Computed properties of In3AlAs2Bi2 (P3m1)

In3AlAs2Bi2 was derived from In3AlAs2Sb2 (P3m1; itself made from InAs by substitution) by replacing Sb by Bi.

How was it computed?
The geometry is from r2SCAN (our DFT code, 500 eV cutoff) under symmetry constraints. Values from PBEsol (our DFT code) and the machine-learned potential PET-OMat-S follow a separate relaxation.

Computing times, on virtual CPUs of a shared AMD EPYC server
Method | k-points | One run
r2SCAN (our DFT code) | 10×10×3 | 2 min on 1 CPU
PBEsol (our DFT code) | 10×10×3 | 75 s on 1 CPU
r2SCAN+D4 (VASP) | 10×10×3 | not given
mTASK (VASP) | 10×10×3 | not given
HSE06 (our DFT code) | 6×6×2 | 1.8 min on 2 CPUs
HSE12+SOC (our DFT code) | 6×6×2 | 5.3 min on 8 CPUs
PET-OMat-S | n/a | under 1 s on 1 CPU
One run is the wall time to compute the 8-atom cell from scratch, at fixed geometry with those k-points, plus any analysis of its bands, orbitals and charges, which differs between methods.

A machine-learned potential finds that this structure, once disturbed, distorts and gains at least 20 meV per atom.

Where are the atoms?
data_In3AlAs2Bi2
_symmetry_space_group_name_H-M 'P3m1'
_symmetry_Int_Tables_number 156
_cell_length_a 4.448
_cell_length_b 4.448
_cell_length_c 14.803
_cell_angle_alpha 90
_cell_angle_beta 90
_cell_angle_gamma 120
loop_
_atom_site_label
_atom_site_fract_x
_atom_site_fract_y
_atom_site_fract_z
Al1 0.3333 0.6667 0.0017
As1 0.3333 0.6667 0.169
As2 0.6667 0.3333 0.9576
In1 0.6667 0.3333 0.2244
In2 0.6667 0.3333 0.778
In3 0.3333 0.6667 0.5017
Bi1 0.6667 0.3333 0.4216
Bi2 0.3333 0.6667 0.6971

What is known of its stability?
At 0 K, PBEsol finds no imaginary vibration at the zone centre, though PET-OMat-S finds a vibration that is very soft or unstable.

What does the calculation predict?
Method | Formation energy (eV/atom) | Volume per atom (Å³) | Bulk modulus (GPa) | Shear modulus (GPa)
r2SCAN | −0.176 | 31.70 | n/a | n/a
PBEsol | −0.025 | 31.27 | 45 | 17
PET-OMat-S | −0.058 | 33.02 | 38 | 15

It has no band gap in r2SCAN.